Relaxed structures: Mg6SSe5

Films of Mg6SSe5 with (010) faces were cut to different thicknesses. Each has the bulk's composition, and bare surfaces. Indices refer to the conventional cell of the ordered crystal (C2/m). On the cubic axes of the simpler crystal in which S and Se aren't told apart, (010) is of the type {110}. The in-plane lattice was held at the bulk's, and all atoms relaxed.

Mg6SSe5 (C2/m), relaxed in GAM (VASP):
{"group": "C2/m", "cell": {"a": 6.749, "b": 11.691, "c": 6.745, "beta": 109.46}, "sites": [["Mg", "4i", 0.2391, 0.5, 0.2544], ["Mg", "8j", 0.2423, 0.3394, 0.7457], ["S", "2d", 0, 0.5, 0.5], ["Se", "2a", 0, 0, 0], ["Se", "4g", 0, 0.3336, 0], ["Se", "4h", 0, 0.1672, 0.5]]}

The (010) surface of Mg6SSe5 (C2/m), 5.7 Å film, relaxed in HSE06 (our DFT code):
12
Lattice="6.6374 0.0001 0 -2.2135 6.2613 0 0 0 16.8403" pbc="T T F"
Se 0 0 6.468
Se 2.212 3.131 6.468
Mg 4.4 1.531 6.735
Mg 0.024 4.731 6.735
S 3.319 0 8.42
Mg 1.131 1.548 8.42
Se -1.107 3.131 8.42
Mg 3.293 4.714 8.42
Mg 4.4 1.531 10.106
Mg 0.024 4.731 10.106
Se 0 0 10.373
Se 2.212 3.131 10.373

The (010) surface of Mg6SSe5 (C2/m), 5.7 Å film, relaxed in PBEsol (our DFT code):
12
Lattice="6.6197 0.0001 0 -2.2077 6.2432 0 0 0 16.8403" pbc="T T F"
Se 0 0 6.469
Se 2.206 3.122 6.469
Mg 4.388 1.525 6.724
Mg 0.024 4.718 6.724
S 3.31 0 8.42
Mg 1.13 1.542 8.42
Se -1.104 3.122 8.42
Mg 3.283 4.701 8.42
Mg 4.388 1.525 10.117
Mg 0.024 4.718 10.117
Se 0 0 10.371
Se 2.206 3.122 10.371

The (010) surface of Mg6SSe5 (C2/m), 5.7 Å film, relaxed in r2SCAN (our DFT code):
12
Lattice="6.6486 -0.0003 0 -2.2176 6.2639 0 0 0 16.8403" pbc="T T F"
Se 0 0 6.467
Se 2.216 3.132 6.467
Mg 4.408 1.532 6.73
Mg 0.023 4.732 6.73
S 3.324 0 8.42
Mg 1.132 1.549 8.42
Se -1.109 3.132 8.42
Mg 3.299 4.715 8.42
Mg 4.408 1.532 10.11
Mg 0.023 4.732 10.11
Se 0 0 10.373
Se 2.216 3.132 10.373

The (010) surface of Mg6SSe5 (C2/m), 5.7 Å film, relaxed in GAM (VASP):
12
Lattice="6.7452 0.0005 0 -2.2491 6.3633 0 0 0 16.8403" pbc="T T F"
Se 0 0 6.449
Se 2.248 3.182 6.449
Mg 4.466 1.548 6.729
Mg 0.03 4.815 6.729
S 3.373 0 8.42
Mg 1.152 1.571 8.42
Se -1.125 3.182 8.42
Mg 3.344 4.793 8.42
Mg 4.466 1.548 10.111
Mg 0.03 4.815 10.111
Se 0 0 10.391
Se 2.248 3.182 10.391

The (010) surface of Mg6SSe5 (C2/m), 11.5 Å film, relaxed in HSE06 (our DFT code):
24
Lattice="6.6374 0.0001 0 -2.2135 6.2613 0 0 0 22.5752" pbc="T T F"
Se 0 0 6.363
Se 2.212 3.131 6.385
Mg 4.403 1.536 6.836
Mg 0.021 4.726 6.836
Mg 1.137 1.53 8.162
Mg 3.287 4.731 8.162
S 3.319 0 8.419
Se -1.107 3.131 8.47
Se 0 0 10.268
Se 2.212 3.131 10.286
Mg 4.421 1.541 10.444
Mg 0.003 4.721 10.444
Mg 1.11 1.59 12.132
Mg 3.314 4.671 12.132
Se 3.319 0 12.29
Se -1.107 3.131 12.307
Se 0 0 14.105
S 2.212 3.131 14.156
Mg 4.393 1.601 14.413
Mg 0.03 4.661 14.413
Mg 1.128 1.595 15.739
Mg 3.296 4.666 15.739
Se 3.319 0 16.19
Se -1.107 3.131 16.212

The (010) surface of Mg6SSe5 (C2/m), 11.5 Å film, relaxed in PBEsol (our DFT code):
24
Lattice="6.6197 0.0001 0 -2.2077 6.2432 0 0 0 22.5752" pbc="T T F"
Se 0 0 6.379
Se 2.206 3.122 6.4
Mg 4.391 1.531 6.839
Mg 0.021 4.712 6.839
Mg 1.133 1.526 8.188
Mg 3.279 4.717 8.188
S 3.31 0 8.443
Se -1.104 3.122 8.487
Se 0 0 10.272
Se 2.206 3.122 10.28
Mg 4.406 1.531 10.438
Mg 0.006 4.712 10.438
Mg 1.11 1.59 12.138
Mg 3.302 4.653 12.138
Se 3.31 0 12.295
Se -1.104 3.122 12.303
Se 0 0 14.088
S 2.206 3.122 14.132
Mg 4.383 1.596 14.388
Mg 0.03 4.647 14.388
Mg 1.125 1.591 15.736
Mg 3.287 4.652 15.736
Se 3.31 0 16.175
Se -1.104 3.122 16.197

The (010) surface of Mg6SSe5 (C2/m), 11.5 Å film, relaxed in r2SCAN (our DFT code):
24
Lattice="6.6486 -0.0003 0 -2.2176 6.2639 0 0 0 22.5752" pbc="T T F"
Se 0 0 6.367
Se 2.216 3.132 6.387
Mg 4.41 1.536 6.823
Mg 0.021 4.728 6.823
Mg 1.138 1.532 8.168
Mg 3.293 4.731 8.168
S 3.324 0 8.414
Se -1.109 3.132 8.46
Se 0 0 10.273
Se 2.216 3.132 10.289
Mg 4.428 1.542 10.435
Mg 0.003 4.721 10.435
Mg 1.112 1.589 12.14
Mg 3.319 4.674 12.14
Se 3.324 0 12.286
Se -1.109 3.132 12.303
Se 0 0 14.115
S 2.216 3.132 14.161
Mg 4.402 1.599 14.407
Mg 0.029 4.664 14.407
Mg 1.13 1.596 15.752
Mg 3.301 4.668 15.752
Se 3.324 0 16.188
Se -1.109 3.132 16.208

The (010) surface of Mg6SSe5 (C2/m), 11.5 Å film, relaxed in GAM (VASP):
24
Lattice="6.7452 0.0005 0 -2.2491 6.3633 0 0 0 22.5752" pbc="T T F"
Se 0 0 6.248
Se 2.248 3.182 6.284
Mg 4.475 1.562 6.78
Mg 0.021 4.802 6.78
Mg 1.174 1.536 8.017
Mg 3.322 4.828 8.017
S 3.373 0 8.295
Se -1.125 3.182 8.398
Se 0 0 10.238
Se 2.248 3.182 10.29
Mg 4.504 1.569 10.475
Mg -0.008 4.795 10.475
Mg 1.117 1.614 12.101
Mg 3.379 4.75 12.101
Se 3.373 0 12.285
Se -1.125 3.182 12.337
Se 0 0 14.177
S 2.248 3.182 14.28
Mg 4.447 1.646 14.559
Mg 0.049 4.717 14.559
Mg 1.146 1.62 15.795
Mg 3.35 4.744 15.795
Se 3.373 0 16.291
Se -1.125 3.182 16.327

The (010) surface of Mg6SSe5 (C2/m), 17.2 Å film, relaxed in HSE06 (our DFT code):
36
Lattice="6.6374 0.0001 0 -2.2135 6.2613 0 0 0 28.31" pbc="T T F"
Se 0 0 6.38
Se 2.212 3.131 6.403
Mg 4.402 1.534 6.81
Mg 0.022 4.727 6.81
Mg 1.134 1.532 8.2
Mg 3.29 4.729 8.2
S 3.319 0 8.407
Se -1.107 3.131 8.443
Se 0 0 10.29
Se 2.212 3.131 10.309
Mg 4.417 1.532 10.363
Mg 0.007 4.729 10.363
Se 3.319 0 12.249
Mg 1.115 1.596 12.248
Se -1.107 3.131 12.244
Mg 3.309 4.666 12.248
Se 0 0 14.155
Mg 4.375 1.621 14.155
S 2.212 3.131 14.155
Mg 0.049 4.641 14.155
Se 3.319 0 16.061
Mg 1.115 1.596 16.062
Se -1.107 3.131 16.066
Mg 3.309 4.666 16.062
Mg 4.417 1.532 17.947
Mg 0.007 4.729 17.947
Se 0 0 18.02
Se 2.212 3.131 18.001
S 3.319 0 19.903
Se -1.107 3.131 19.867
Mg 1.134 1.532 20.11
Mg 3.29 4.729 20.11
Mg 4.402 1.534 21.501
Mg 0.022 4.727 21.501
Se 0 0 21.93
Se 2.212 3.131 21.907

The (010) surface of Mg6SSe5 (C2/m), 17.2 Å film, relaxed in PBEsol (our DFT code):
36
Lattice="6.6197 0.0001 0 -2.2077 6.2432 0 0 0 28.31" pbc="T T F"
Se 0 0 6.402
Se 2.206 3.122 6.425
Mg 4.391 1.53 6.817
Mg 0.021 4.714 6.817
Mg 1.131 1.528 8.231
Mg 3.281 4.716 8.231
S 3.31 0 8.434
Se -1.104 3.122 8.465
Se 0 0 10.303
Se 2.206 3.122 10.317
Mg 4.402 1.525 10.368
Mg 0.01 4.719 10.368
Se -1.104 3.122 12.246
Se 3.31 0 12.258
Mg 1.113 1.592 12.256
Mg 3.299 4.651 12.256
Se 0 0 14.155
Mg 4.366 1.617 14.155
S 2.206 3.122 14.155
Mg 0.046 4.627 14.155
Se 3.31 0 16.052
Mg 1.113 1.592 16.054
Se -1.104 3.122 16.064
Mg 3.299 4.651 16.054
Mg 4.402 1.525 17.942
Mg 0.01 4.719 17.942
Se 0 0 18.007
Se 2.206 3.122 17.993
Se -1.104 3.122 19.845
S 3.31 0 19.876
Mg 1.131 1.528 20.079
Mg 3.281 4.716 20.079
Mg 4.391 1.53 21.493
Mg 0.021 4.714 21.493
Se 0 0 21.908
Se 2.206 3.122 21.885

The (010) surface of Mg6SSe5 (C2/m), 17.2 Å film, relaxed in r2SCAN (our DFT code):
36
Lattice="6.6486 -0.0003 0 -2.2176 6.2639 0 0 0 28.31" pbc="T T F"
Se 0 0 6.376
Se 2.216 3.132 6.397
Mg 4.41 1.535 6.794
Mg 0.021 4.729 6.794
Mg 1.135 1.534 8.198
Mg 3.296 4.729 8.198
S 3.324 0 8.399
Se -1.109 3.132 8.432
Se 0 0 10.286
Se 2.216 3.132 10.305
Mg 4.425 1.535 10.356
Mg 0.006 4.729 10.356
Se 3.324 0 12.245
Mg 1.116 1.595 12.245
Se -1.109 3.132 12.242
Mg 3.315 4.669 12.245
Se 0 0 14.155
Mg 4.383 1.618 14.155
S 2.216 3.132 14.155
Mg 0.048 4.646 14.155
Se 3.324 0 16.065
Mg 1.116 1.595 16.065
Se -1.109 3.132 16.068
Mg 3.315 4.669 16.065
Se 0 0 18.024
Mg 4.425 1.535 17.954
Se 2.216 3.132 18.005
Mg 0.006 4.729 17.954
S 3.324 0 19.911
Se -1.109 3.132 19.878
Mg 1.135 1.534 20.112
Mg 3.296 4.729 20.112
Mg 4.41 1.535 21.516
Mg 0.021 4.729 21.516
Se 0 0 21.934
Se 2.216 3.132 21.913

The (010) surface of Mg6SSe5 (C2/m), 17.2 Å film, relaxed in GAM (VASP):
36
Lattice="6.7452 0.0005 0 -2.2491 6.3633 0 0 0 28.31" pbc="T T F"
Se 0 0 6.23
Se 2.248 3.182 6.283
Mg 4.472 1.558 6.714
Mg 0.024 4.806 6.714
Mg 1.157 1.538 8.042
Mg 3.339 4.825 8.042
S 3.373 0 8.266
Se -1.125 3.182 8.332
Se 0 0 10.209
Mg 4.497 1.545 10.309
Se 2.248 3.182 10.269
Mg -0.001 4.819 10.309
Se 3.373 0 12.209
Mg 1.133 1.637 12.219
Se -1.125 3.182 12.218
Mg 3.363 4.727 12.219
Se 0 0 14.155
Mg 4.416 1.675 14.155
S 2.248 3.182 14.155
Mg 0.08 4.689 14.155
Se 3.373 0 16.101
Mg 1.133 1.637 16.091
Se -1.125 3.182 16.092
Mg 3.363 4.727 16.091
Mg 4.497 1.545 18.001
Se 2.248 3.182 18.041
Mg -0.001 4.819 18.001
Se 0 0 18.102
S 3.373 0 20.044
Se -1.125 3.182 19.978
Mg 1.157 1.538 20.268
Mg 3.339 4.825 20.268
Mg 4.472 1.558 21.596
Mg 0.024 4.806 21.596
Se 2.248 3.182 22.027
Se 0 0 22.08
